Relaxed structures: HfZrCN

In HfZrCN, one N atom in 7 was replaced by O, S or Se. All runs used one cell of 28 atoms, in which the atoms and the lattice relaxed.

O substituting for N in HfZrCN (R3m), 1 in 7, relaxed in PBEsol (VASP):
{"group": "R3", "cell": {"a": 8.565, "c": 15.938}, "sites": [["C", "3a", 0, 0, 0.0731], ["C", "9b", 0.0474, 0.8097, 0.7397], ["C", "9b", 0.1429, 0.4291, 0.0735], ["Hf", "3a", 0, 0, 0.821], ["Hf", "9b", 0.0475, 0.8048, 0.4853], ["Hf", "9b", 0.1424, 0.4291, 0.8208], ["N", "9b", 0.0484, 0.8086, 0.2362], ["N", "9b", 0.142, 0.4267, 0.5695], ["O", "3a", 0, 0, 0.5688], ["Zr", "3a", 0, 0, 0.3221], ["Zr", "9b", 0.0469, 0.8093, 0.9889], ["Zr", "9b", 0.1383, 0.4245, 0.3244]]}

S substituting for N in HfZrCN (R3m), 1 in 7, relaxed in PBEsol (VASP):
{"group": "R3", "cell": {"a": 8.649, "c": 16.111}, "sites": [["C", "3a", 0, 0, 0.073], ["C", "9b", 0.0519, 0.8136, 0.739], ["C", "9b", 0.1462, 0.4283, 0.0742], ["Hf", "3a", 0, 0, 0.8207], ["Hf", "9b", 0.0495, 0.7965, 0.4828], ["Hf", "9b", 0.142, 0.4306, 0.8209], ["N", "9b", 0.0451, 0.8092, 0.2358], ["N", "9b", 0.1431, 0.4309, 0.5695], ["S", "3a", 0, 0, 0.5704], ["Zr", "3a", 0, 0, 0.3225], ["Zr", "9b", 0.0453, 0.8088, 0.9889], ["Zr", "9b", 0.1303, 0.4146, 0.3268]]}

Se substituting for N in HfZrCN (R3m), 1 in 7, relaxed in PBEsol (VASP):
{"group": "R3", "cell": {"a": 8.684, "c": 16.183}, "sites": [["C", "3a", 0, 0, 0.2127], ["C", "9b", 0.0531, 0.2385, 0.8777], ["C", "9b", 0.1488, 0.7205, 0.2138], ["Hf", "3a", 0, 0, 0.4652], ["Hf", "9b", 0.0433, 0.2352, 0.1314], ["Hf", "9b", 0.1251, 0.7165, 0.4708], ["N", "9b", 0.0448, 0.2351, 0.3828], ["N", "9b", 0.1423, 0.7108, 0.7169], ["Se", "3a", 0, 0, 0.7151], ["Zr", "3a", 0, 0, 0.963], ["Zr", "9b", 0.0494, 0.2573, 0.6243], ["Zr", "9b", 0.1415, 0.7106, 0.9637]]}
